Relaxed structures: GeSi5

The amount of B in GeSi5 was varied, by putting it in place of one Si atom (site 3 of 7) in cells of 48, 24 and 12 atoms. In each cell the atoms and the lattice relaxed.

GeSi5 (Pmm2), relaxed in r2SCAN (our DFT code):
{"group": "Pmm2", "cell": {"a": 3.874, "b": 11.629, "c": 5.47}, "sites": [["Ge", "2h", 0.5, 0.1678, 0.9997], ["Si", "1a", 0, 0, 0.4995], ["Si", "1b", 0, 0.5, 0.7527], ["Si", "1c", 0.5, 0, 0.2536], ["Si", "1d", 0.5, 0.5, 0.0007], ["Si", "2g", 0, 0.1672, 0.7437], ["Si", "2g", 0, 0.3348, 0.5003], ["Si", "2h", 0.5, 0.3361, 0.2531]]}

GeSi5 (Pmm2), relaxed in PBEsol (our DFT code):
{"group": "Pmm2", "cell": {"a": 3.869, "b": 11.613, "c": 5.459}, "sites": [["Ge", "2h", 0.5, 0.1679, 0.9998], ["Si", "1a", 0, 0, 0.4994], ["Si", "1b", 0, 0.5, 0.7529], ["Si", "1c", 0.5, 0, 0.2537], ["Si", "1d", 0.5, 0.5, 0.0007], ["Si", "2g", 0, 0.1673, 0.7433], ["Si", "2g", 0, 0.3349, 0.5004], ["Si", "2h", 0.5, 0.3363, 0.2533]]}

GeSi5 (Pmm2), relaxed in LDA (CP2K):
{"group": "Pmm2", "cell": {"a": 3.834, "b": 11.509, "c": 5.41}, "sites": [["Ge", "2h", 0.5, 0.1677, 0.9997], ["Si", "1a", 0, 0, 0.4995], ["Si", "1b", 0, 0.5, 0.7526], ["Si", "1c", 0.5, 0, 0.2532], ["Si", "1d", 0.5, 0.5, 0.0008], ["Si", "2g", 0, 0.1672, 0.7441], ["Si", "2g", 0, 0.3347, 0.5003], ["Si", "2h", 0.5, 0.3359, 0.2529]]}

B substituting for Si (site 3 of 7) in GeSi5 (Pmm2), 2.5% B, relaxed in r2SCAN (our DFT code):
48
Lattice="-7.6846 0 -5.4459 7.6846 0 -5.4459 0 -11.5657 -0.0001" pbc="T T T"
Si -1.924 -7.677 -9.501
Si 1.924 -7.677 -9.501
Si -1.879 -3.861 -9.465
Si 1.879 -3.861 -9.465
Si -1.879 -0.029 -9.466
Si 1.879 -0.029 -9.466
Si 0 -7.695 -8.152
Si -3.856 -7.692 -8.148
Si 3.856 -7.692 -8.148
Si 0 -3.662 -8.021
Si 0 -0.213 -8.02
Si 0 -9.691 -6.866
B 0 -1.936 -6.871
Si -3.861 -9.655 -6.843
Si 3.861 -9.655 -6.843
Si -3.861 -5.756 -6.79
Si 3.861 -5.756 -6.79
Si 0 -5.727 -6.812
Si -3.79 -1.935 -6.836
Si 3.79 -1.935 -6.836
Ge -1.716 -1.941 -5.599
Ge 1.716 -1.941 -5.599
Ge -1.918 -9.636 -5.451
Ge 1.918 -9.636 -5.451
Si -1.918 -5.77 -5.45
Si 1.918 -5.77 -5.45
Ge -5.777 -9.646 -5.411
Ge 5.777 -9.646 -5.411
Si -5.777 -5.761 -5.412
Si 5.777 -5.761 -5.412
Ge -5.736 -1.942 -5.437
Ge 5.736 -1.942 -5.437
Si -1.925 -7.676 -4.079
Si 1.925 -7.676 -4.079
Si -1.9 -3.841 -4.118
Si 1.9 -3.841 -4.118
Si -1.9 -0.047 -4.12
Si 1.9 -0.047 -4.12
Si 0 -7.692 -2.724
Si 0 -3.872 -2.729
Si -3.825 -3.848 -2.747
Si 3.825 -3.848 -2.747
Si -3.824 -0.025 -2.747
Si 0 -0.001 -2.73
Si 3.824 -0.025 -2.747
Si 0 -9.633 -1.394
Si 0 -1.936 -1.395
Si 0 -5.78 -1.34

B substituting for Si (site 3 of 7) in GeSi5 (Pmm2), 2.5% B, relaxed in PBEsol (our DFT code):
48
Lattice="-7.6684 -0.0001 -5.4344 7.6684 -0.0001 -5.4344 0 -11.5498 -0.0001" pbc="T T T"
Si -1.922 -7.664 -9.478
Si 1.922 -7.664 -9.478
Si -1.87 -3.858 -9.439
Si 1.87 -3.858 -9.439
Si -1.87 -0.029 -9.442
Si 1.87 -0.029 -9.442
Si -3.849 -7.679 -8.126
Si 0 -7.683 -8.134
Si 3.849 -7.679 -8.126
Si 0 -3.649 -7.996
Si 0 -0.223 -7.995
Si 0 -9.68 -6.859
B 0 -1.934 -6.855
Si -3.855 -9.645 -6.832
Si 3.855 -9.645 -6.832
Si -3.854 -5.744 -6.775
Si 0 -5.716 -6.801
Si 3.854 -5.744 -6.775
Si -3.778 -1.934 -6.821
Si 3.778 -1.934 -6.821
Ge -1.703 -1.94 -5.594
Ge 1.703 -1.94 -5.594
Ge -5.765 -9.633 -5.396
Ge -1.914 -9.623 -5.439
Ge 1.914 -9.623 -5.439
Ge 5.765 -9.633 -5.396
Si -5.765 -5.752 -5.398
Si -1.914 -5.76 -5.44
Si 1.914 -5.76 -5.44
Si 5.765 -5.752 -5.398
Ge -5.723 -1.942 -5.424
Ge 5.723 -1.942 -5.424
Si -1.922 -7.663 -4.072
Si 1.922 -7.663 -4.072
Si -1.895 -3.833 -4.112
Si 1.895 -3.833 -4.112
Si -1.895 -0.052 -4.115
Si 1.895 -0.052 -4.115
Si 0 -7.679 -2.72
Si 0 -3.869 -2.723
Si -3.816 -3.842 -2.745
Si 3.816 -3.842 -2.745
Si -3.815 -0.028 -2.744
Si 0 -0.001 -2.725
Si 3.815 -0.028 -2.744
Si 0 -9.618 -1.395
Si 0 -1.934 -1.393
Si 0 -5.773 -1.337

B substituting for Si (site 3 of 7) in GeSi5 (Pmm2), 2.5% B, relaxed in LDA (CP2K):
48
Lattice="-7.6011 0 -5.3859 7.6011 0 -5.3859 0 -11.4472 0" pbc="T T T"
Si -1.904 -7.6 -9.397
Si 1.904 -7.6 -9.397
Si -1.854 -3.819 -9.358
Si 1.854 -3.819 -9.358
Si -1.855 -0.029 -9.361
Si 1.855 -0.029 -9.361
Si -3.815 -7.613 -8.055
Si 0 -7.616 -8.062
Si 3.815 -7.613 -8.055
Si 0 -3.615 -7.925
Si 0 -0.219 -7.925
Si -3.82 -9.559 -6.767
Si 0 -9.594 -6.793
Si 3.82 -9.559 -6.767
Si -3.745 -1.916 -6.756
B 0 -1.915 -6.786
Si 3.745 -1.916 -6.756
Si -3.82 -5.694 -6.716
Si 0 -5.665 -6.742
Si 3.82 -5.694 -6.716
Ge -1.69 -1.921 -5.543
Ge 1.69 -1.921 -5.543
Ge -1.897 -9.539 -5.391
Ge 1.897 -9.539 -5.391
Si -1.897 -5.709 -5.391
Si 1.897 -5.709 -5.391
Ge -5.673 -1.923 -5.376
Ge 5.673 -1.923 -5.376
Ge -5.715 -9.548 -5.349
Ge 5.715 -9.548 -5.349
Si -5.715 -5.701 -5.35
Si 5.715 -5.701 -5.35
Si -1.878 -3.796 -4.077
Si 1.878 -3.796 -4.077
Si -1.879 -0.051 -4.08
Si 1.879 -0.051 -4.08
Si -1.905 -7.599 -4.038
Si 1.905 -7.599 -4.038
Si 0 -7.614 -2.695
Si -3.782 -3.806 -2.72
Si 0 -3.832 -2.7
Si 3.782 -3.806 -2.72
Si -3.782 -0.027 -2.719
Si 0 -0.001 -2.7
Si 3.782 -0.027 -2.719
Si 0 -9.534 -1.378
Si 0 -1.916 -1.377
Si 0 -5.721 -1.327

B substituting for Si (site 3 of 7) in GeSi5 (Pmm2), 5% B, relaxed in r2SCAN (our DFT code):
24
Lattice="-3.8293 0.002 -5.438 3.8293 0.002 -5.438 0 -11.4181 0.0041" pbc="T T T"
Si 0 -7.594 -8.121
Si 0 -3.58 -8.057
Si 0 -0.241 -8.062
Si 0 -9.596 -6.841
Si 0 -5.618 -6.79
B 0 -1.907 -6.848
Ge -1.728 -1.914 -5.596
Ge 1.728 -1.914 -5.596
Ge -1.916 -9.539 -5.416
Ge 1.916 -9.539 -5.416
Si -1.917 -5.669 -5.415
Si 1.917 -5.669 -5.415
Si -1.92 -7.577 -4.053
Si 1.92 -7.577 -4.053
Si -1.938 -3.755 -4.054
Si 1.938 -3.755 -4.054
Si -1.938 -0.079 -4.054
Si 1.938 -0.079 -4.054
Si 0 -7.593 -2.708
Si 0 -3.798 -2.737
Si 0 -0.026 -2.743
Si 0 -9.528 -1.387
Si 0 -1.908 -1.354
Si 0 -5.686 -1.336

B substituting for Si (site 3 of 7) in GeSi5 (Pmm2), 5% B, relaxed in PBEsol (our DFT code):
24
Lattice="-3.8224 0.002 -5.4266 3.8224 0.002 -5.4266 0 -11.3908 0.0041" pbc="T T T"
Si 0 -7.574 -8.1
Si 0 -3.562 -8.035
Si 0 -0.251 -8.041
Si 0 -9.578 -6.832
Si 0 -5.599 -6.778
B 0 -1.903 -6.83
Ge -1.717 -1.911 -5.591
Ge 1.717 -1.911 -5.591
Ge -1.912 -9.518 -5.403
Ge 1.912 -9.518 -5.403
Si -1.912 -5.652 -5.403
Si 1.912 -5.652 -5.403
Si -1.918 -7.557 -4.044
Si 1.918 -7.557 -4.044
Si -1.939 -3.741 -4.044
Si 1.939 -3.741 -4.044
Si -1.939 -0.085 -4.045
Si 1.939 -0.085 -4.045
Si 0 -7.573 -2.703
Si 0 -3.788 -2.735
Si 0 -0.029 -2.741
Si 0 -9.506 -1.387
Si 0 -5.671 -1.332
Si 0 -1.905 -1.346

B substituting for Si (site 3 of 7) in GeSi5 (Pmm2), 5% B, relaxed in LDA (CP2K):
24
Lattice="-3.7885 0.0019 -5.3776 3.7885 0.0019 -5.3776 0 -11.2938 0.0041" pbc="T T T"
Si 0 -7.511 -8.028
Si 0 -3.53 -7.963
Si 0 -0.247 -7.968
Si 0 -9.496 -6.766
B 0 -1.885 -6.761
Si 0 -5.552 -6.719
Ge -1.703 -1.893 -5.538
Ge 1.703 -1.893 -5.538
Ge -1.896 -9.438 -5.356
Ge 1.896 -9.438 -5.356
Si -1.896 -5.605 -5.354
Si 1.896 -5.605 -5.354
Si -1.9 -7.497 -4.01
Si 1.9 -7.497 -4.01
Si -1.921 -3.707 -4.01
Si 1.921 -3.707 -4.01
Si -1.921 -0.083 -4.011
Si 1.921 -0.083 -4.011
Si 0 -7.511 -2.678
Si 0 -3.754 -2.71
Si 0 -0.028 -2.716
Si 0 -9.426 -1.37
Si 0 -5.623 -1.322
Si 0 -1.888 -1.332

B substituting for Si (site 3 of 7) in GeSi5 (Pmm2), 10% B, relaxed in r2SCAN (our DFT code):
12
Lattice="-3.7784 0 0 0 -0.0001 -5.3825 0 -11.3057 -0.0001" pbc="T T T"
Ge -1.889 -9.475 -5.339
Si -1.889 -5.583 -5.345
Si -1.889 -7.501 -4.01
Si -1.889 -3.66 -4.012
Si -1.889 -0.144 -4.015
Si 0 -7.519 -2.65
Si 0 -3.531 -2.604
Si 0 -0.258 -2.602
Si 0 -9.515 -1.392
B 0 -1.893 -1.381
Si 0 -5.553 -1.338
Ge -1.889 -1.899 -0.298

B substituting for Si (site 3 of 7) in GeSi5 (Pmm2), 10% B, relaxed in PBEsol (our DFT code):
12
Lattice="-3.7668 0 0 0 -0.0007 -5.3721 0 -11.273 -0.0016" pbc="T T T"
Ge -1.883 -9.454 -5.324
Si -1.883 -5.557 -5.333
Si -1.883 -7.476 -4.006
Si -1.883 -3.637 -4.001
Si -1.883 -0.16 -4.007
Si 0 -7.494 -2.641
Si 0 -3.509 -2.599
Si 0 -0.273 -2.592
Si 0 -9.495 -1.4
B 0 -1.89 -1.364
Si 0 -5.527 -1.34
Ge -1.883 -1.897 -0.318

B substituting for Si (site 3 of 7) in GeSi5 (Pmm2), 10% B, relaxed in LDA (CP2K):
12
Lattice="-3.7497 0 0 0 0.0009 -5.3152 0 -11.1404 0.0018" pbc="T T T"
Ge -1.875 -9.349 -5.279
Si -1.875 -5.489 -5.277
Si -1.875 -7.396 -3.963
Si -1.875 -3.585 -3.954
Si -1.875 -0.156 -3.953
Si 0 -7.412 -2.617
Si 0 -3.459 -2.572
Si 0 -0.271 -2.579
Si 0 -9.388 -1.372
Si 0 -5.462 -1.325
B 0 -1.862 -1.331
Ge -1.875 -1.867 -0.318
